Relaxed structures: TiTa5

In TiTa5, one Ti atom in 4 was replaced by Mo, Hf or W. All runs used one cell of 24 atoms, in which the atoms and the lattice relaxed.

TiTa5 (P21/m), relaxed in r2SCAN:
{"group": "P2_1/m", "cell": {"a": 5.733, "b": 4.653, "c": 8.532, "beta": 109.5}, "sites": [["Ta", "2e", 0.1173, 0.75, 0.5849], ["Ta", "2e", 0.13, 0.75, 0.9195], ["Ta", "2e", 0.3677, 0.25, 0.0845], ["Ta", "2e", 0.3749, 0.25, 0.7509], ["Ta", "2e", 0.3824, 0.25, 0.4185], ["Ti", "2e", 0.1252, 0.75, 0.2524]]}

TiTa5 (P21/m), relaxed in PBEsol:
{"group": "P2_1/m", "cell": {"a": 5.682, "b": 4.619, "c": 8.472, "beta": 109.58}, "sites": [["Ta", "2e", 0.1182, 0.75, 0.5846], ["Ta", "2e", 0.1284, 0.75, 0.9186], ["Ta", "2e", 0.3683, 0.25, 0.0837], ["Ta", "2e", 0.3749, 0.25, 0.7508], ["Ta", "2e", 0.3811, 0.25, 0.418], ["Ti", "2e", 0.1251, 0.75, 0.2523]]}

TiTa5 (P21/m), relaxed in HSE06:
{"group": "P2_1/m", "cell": {"a": 5.734, "b": 4.655, "c": 8.553, "beta": 109.46}, "sites": [["Ta", "2e", 0.114, 0.75, 0.5856], ["Ta", "2e", 0.133, 0.75, 0.9215], ["Ta", "2e", 0.3652, 0.25, 0.0857], ["Ta", "2e", 0.3753, 0.25, 0.7513], ["Ta", "2e", 0.3868, 0.25, 0.4192], ["Ti", "2e", 0.1259, 0.75, 0.2532]]}

Mo substituting for Ti in TiTa5 (P21/m), 1 in 4, relaxed in r2SCAN:
24
Lattice="-5.7035 4.6565 -0.0032 -5.7035 -4.6565 -0.0032 2.8705 0 8.0474" pbc="T T T"
Ta -9.494 1.121 0.648
Ta -6.626 -3.446 0.695
Ta -6.626 1.117 0.695
Ta -3.791 1.207 0.651
Ta -8.494 -1.164 2.01
Mo -5.704 -1.164 2.011
Ta -2.907 -1.164 1.983
Ti -5.707 3.492 2.023
Ta -4.767 -3.444 3.319
Ta -4.767 1.115 3.319
Ta -1.92 1.112 3.363
Ta -7.623 1.216 3.36
Ta -6.655 -1.164 4.643
Ta -3.75 -1.164 4.716
Ta -0.955 -1.164 4.725
Ta -3.833 3.492 4.665
Ta -5.682 1.165 6.012
Ta 0.021 1.163 6.015
Ti -2.835 -3.505 6.06
Ti -2.835 1.177 6.06
Ta -4.742 -1.164 7.332
Ta -1.9 -1.164 7.435
Ta 1.023 -1.164 7.376
Ta -1.868 3.492 7.376

Mo substituting for Ti in TiTa5 (P21/m), 1 in 4, relaxed in PBEsol:
24
Lattice="-5.664 4.6193 0.006 -5.664 -4.6193 0.006 2.8376 0 7.9789" pbc="T T T"
Ta -6.584 -3.426 0.695
Ta -9.434 1.119 0.66
Ta -6.584 1.117 0.695
Ta -3.77 1.191 0.654
Ta -8.443 -1.155 2.005
Mo -5.666 -1.155 2.004
Ta -2.885 -1.155 1.979
Ti -5.67 3.464 2.015
Ta -4.734 -3.424 3.308
Ta -4.734 1.115 3.308
Ta -1.905 1.113 3.339
Ta -7.569 1.196 3.345
Ta -6.618 -1.155 4.628
Ta -3.802 3.464 4.638
Ta -3.746 -1.155 4.686
Ta -0.954 -1.155 4.68
Ti -2.827 -3.471 6.005
Ta -5.655 1.155 5.98
Ti -2.827 1.162 6.005
Ta 0.009 1.155 5.974
Ta -4.713 -1.155 7.288
Ta 0.994 -1.155 7.32
Ta -1.877 3.464 7.32
Ta -1.892 -1.155 7.363

Mo substituting for Ti in TiTa5 (P21/m), 1 in 4, relaxed in HSE06:
24
Lattice="-5.7124 4.6619 0.0073 -5.7124 -4.6619 0.0073 2.8601 0 8.0475" pbc="T T T"
Ta -6.628 -3.431 0.722
Ta -9.509 1.112 0.657
Ta -6.628 1.1 0.722
Ta -3.796 1.219 0.65
Ta -8.507 -1.165 2.028
Mo -5.72 -1.165 2.023
Ta -2.927 -1.165 1.976
Ti -5.72 3.496 2.047
Ta -4.79 -3.431 3.312
Ta -4.79 1.1 3.312
Ta -1.939 1.093 3.375
Ta -7.652 1.238 3.382
Ta -6.674 -1.165 4.64
Ta -3.738 -1.165 4.728
Ta -0.968 -1.165 4.735
Ta -3.877 3.496 4.668
Ta -5.699 1.168 6.013
Ta 0.013 1.163 6.006
Ti -2.854 -3.524 6.101
Ti -2.854 1.193 6.101
Ta -4.768 -1.165 7.333
Ta 1.04 -1.165 7.363
Ta -1.864 3.496 7.387
Ta -1.929 -1.165 7.464

Hf substituting for Ti in TiTa5 (P21/m), 1 in 4, relaxed in r2SCAN:
24
Lattice="-5.7524 4.6665 -0.0049 -5.7524 -4.6665 -0.0049 2.8975 0 8.0785" pbc="T T T"
Ta -6.765 -3.537 0.613
Ta -6.765 1.203 0.613
Ta -9.643 1.174 0.674
Ta -3.89 1.16 0.679
Ta -8.668 -1.167 1.997
Hf -5.749 -1.167 2.025
Ta -2.815 -1.167 2.017
Ti -5.751 3.5 2.035
Ta -7.599 1.162 3.348
Ta -4.713 -3.532 3.41
Ta -4.713 1.199 3.41
Ta -1.847 1.171 3.353
Ta -3.848 -1.167 4.706
Ta -0.986 -1.167 4.712
Ta -3.845 3.5 4.697
Ta -6.756 -1.167 4.767
Ti -2.855 -3.506 6.026
Ti -2.855 1.173 6.026
Ta -5.744 1.165 6.068
Ta 0.008 1.168 6.073
Ta -4.737 -1.167 7.388
Ta -1.874 -1.167 7.364
Ta 1.007 -1.167 7.384
Ta -1.887 3.5 7.436

Hf substituting for Ti in TiTa5 (P21/m), 1 in 4, relaxed in PBEsol:
24
Lattice="-5.7043 4.6322 0.0015 -5.7043 -4.6322 0.0015 2.8642 0 8.0131" pbc="T T T"
Ta -6.699 -3.51 0.626
Ta -6.699 1.194 0.626
Ta -9.555 1.162 0.674
Ta -3.851 1.154 0.672
Ta -8.597 -1.158 1.991
Hf -5.704 -1.158 2.017
Ta -2.795 -1.158 2.005
Ti -5.706 3.474 2.024
Ta -7.549 1.156 3.334
Ta -1.845 1.16 3.332
Ta -4.688 -3.506 3.384
Ta -4.688 1.19 3.384
Ta -6.698 -1.158 4.732
Ta -3.818 -1.158 4.675
Ta -0.979 -1.158 4.674
Ta -3.814 3.474 4.669
Ti -2.837 -3.477 5.986
Ta -5.703 1.156 6.025
Ti -2.837 1.161 5.986
Ta 0.002 1.16 6.024
Ta -4.708 -1.158 7.341
Ta -1.87 -1.158 7.307
Ta 0.987 -1.158 7.332
Ta -1.882 3.474 7.373

Hf substituting for Ti in TiTa5 (P21/m), 1 in 4, relaxed in HSE06:
24
Lattice="-5.7572 4.6674 -0.0068 -5.7572 -4.6674 -0.0068 2.9025 0 8.1096" pbc="T T T"
Ta -6.799 -3.544 0.588
Ta -6.799 1.21 0.588
Ta -9.673 1.178 0.686
Ta -3.916 1.155 0.693
Ta -8.684 -1.167 2.003
Hf -5.75 -1.167 2.029
Ta -2.807 -1.167 2.022
Ti -5.753 3.501 2.048
Ta -4.677 -3.537 3.438
Ta -7.582 1.163 3.355
Ta -4.677 1.203 3.438
Ta -1.825 1.17 3.362
Ta -3.849 -1.167 4.729
Ta -0.996 -1.167 4.731
Ta -3.857 3.501 4.7
Ta -6.777 -1.167 4.798
Ti -2.857 -3.517 6.03
Ti -2.857 1.184 6.03
Ta -5.748 1.165 6.1
Ta 0.009 1.169 6.106
Ta -4.734 -1.167 7.408
Ta -1.872 -1.167 7.387
Ta 1.016 -1.167 7.403
Ta -1.882 3.501 7.48

W substituting for Ti in TiTa5 (P21/m), 1 in 4, relaxed in r2SCAN:
24
Lattice="-5.7064 4.657 -0.0044 -5.7064 -4.657 -0.0044 2.8735 0 8.0476" pbc="T T T"
Ta -6.638 -3.452 0.687
Ta -9.512 1.132 0.653
Ta -6.638 1.124 0.687
Ta -3.805 1.197 0.657
Ta -8.506 -1.164 2.006
W -5.706 -1.164 2.011
Ta -2.898 -1.164 1.985
Ti -5.709 3.493 2.023
Ta -4.758 -3.45 3.324
Ta -4.758 1.122 3.324
Ta -1.904 1.123 3.357
Ta -7.61 1.206 3.353
Ta -6.662 -1.164 4.651
Ta -3.766 -1.164 4.705
Ta -0.966 -1.164 4.722
Ta -3.838 3.493 4.666
Ti -2.835 -3.505 6.048
Ta -5.686 1.165 6.019
Ti -2.835 1.176 6.048
Ta 0.021 1.163 6.023
Ta -4.731 -1.164 7.34
Ta -1.896 -1.164 7.425
Ta 1.027 -1.164 7.372
Ta -1.858 3.493 7.38

W substituting for Ti in TiTa5 (P21/m), 1 in 4, relaxed in PBEsol:
24
Lattice="-5.6671 4.6204 0.0057 -5.6671 -4.6204 0.0057 2.8397 0 7.9797" pbc="T T T"
Ta -6.596 -3.433 0.688
Ta -9.45 1.127 0.664
Ta -6.596 1.123 0.688
Ta -3.783 1.183 0.658
Ta -8.457 -1.155 2.003
W -5.668 -1.155 2.005
Ta -2.876 -1.155 1.981
Ti -5.672 3.465 2.017
Ta -4.727 -3.431 3.314
Ta -4.727 1.121 3.314
Ta -1.892 1.123 3.334
Ta -7.559 1.188 3.34
Ta -6.624 -1.155 4.635
Ta -3.806 3.465 4.642
Ta -3.759 -1.155 4.676
Ta -0.964 -1.155 4.678
Ti -2.828 -3.471 5.997
Ta -5.659 1.155 5.987
Ti -2.828 1.161 5.997
Ta 0.008 1.155 5.981
Ta -4.707 -1.155 7.297
Ta 0.996 -1.155 7.318
Ta -1.87 3.465 7.324
Ta -1.89 -1.155 7.355

W substituting for Ti in TiTa5 (P21/m), 1 in 4, relaxed in HSE06:
24
Lattice="-5.7157 4.6627 0.0092 -5.7157 -4.6627 0.0092 2.8591 0 8.0467" pbc="T T T"
Ta -6.649 -3.442 0.711
Ta -9.533 1.128 0.669
Ta -6.649 1.111 0.711
Ta -3.818 1.203 0.66
Ta -8.522 -1.166 2.027
W -5.723 -1.166 2.026
Ta -2.916 -1.166 1.983
Ti -5.725 3.497 2.053
Ta -4.775 -3.442 3.324
Ta -4.775 1.11 3.324
Ta -1.917 1.107 3.369
Ta -7.633 1.224 3.378
Ta -6.693 -1.166 4.661
Ta -3.765 -1.166 4.72
Ta -0.987 -1.166 4.734
Ta -3.89 3.497 4.666
Ta -5.707 1.168 6.028
Ta 0.009 1.164 6.019
Ti -2.857 -3.529 6.083
Ti -2.857 1.197 6.083
Ta -4.753 -1.166 7.346
Ta -1.926 -1.166 7.445
Ta 1.042 -1.166 7.36
Ta -1.849 3.497 7.4
